Computed properties of AsGaB2N4 (Pm)

AsGaB2N4 was derived from InGaAl2N4 (Pm; itself made from GaAl3N4 by substitution) by replacing In by As, then replacing Al by B.

How was it computed?
PBEsol: plane-wave DFT (VASP), gave the structure
MACE-MPA-0: machine-learned potential, relaxed for itself

Computing times, on virtual CPUs of a shared server
Method | k-points | One run
PBEsol (VASP) | 8×13×8 | 2.3 min on 2 CPUs
SCAN (VASP) | 8×13×8 | 3.8 min on 4 CPUs
MACE-MPA-0 | n/a | under 1 s on 1 CPU
One run is the wall time to compute the 8-atom cell from scratch, at fixed geometry with those k-points, plus any analysis of its bands, orbitals and charges, which differs between methods.

The density of states is a broadened average over interpolated bands, and can be 20% or more from the value at the Fermi level itself.

Where are the atoms?
The crystal is monoclinic (Pm). Its primitive cell in POSCAR format:
AsGaB2N4
1.0
-0.261 5.2553 0
0 0 2.7612
4.8643 -0.2773 0
N B Ga As
4 2 1 1
Direct
0.0927 0 0.6899
0.0504 0.5 0.2034
0.7016 0.5 0.8154
0.6719 0 0.3288
0.9976 0.5 0.8538
0.9834 0 0.3493
0.4758 0 0.6453
0.5103 0.5 0.114

What does the calculation predict?
Property | Method and value
Formation energy (eV/atom) | PBEsol gives −0.198, MACE-MPA-0 gives −0.115
Volume per atom (Å³) | PBEsol gives 8.80, MACE-MPA-0 gives 9.17
Bulk modulus (GPa) | MACE-MPA-0 gives 181
Density of states at E_F (states/eV per atom) | PBEsol gives 0.03

It has no band gap in PBEsol. Local-orbital LDA in the program CP2K disagrees on the formation energy, giving −0.392 eV/atom.

What is known of its stability?
At 0 K, MACE-MPA-0 finds no imaginary vibration in a supercell of 64 atoms.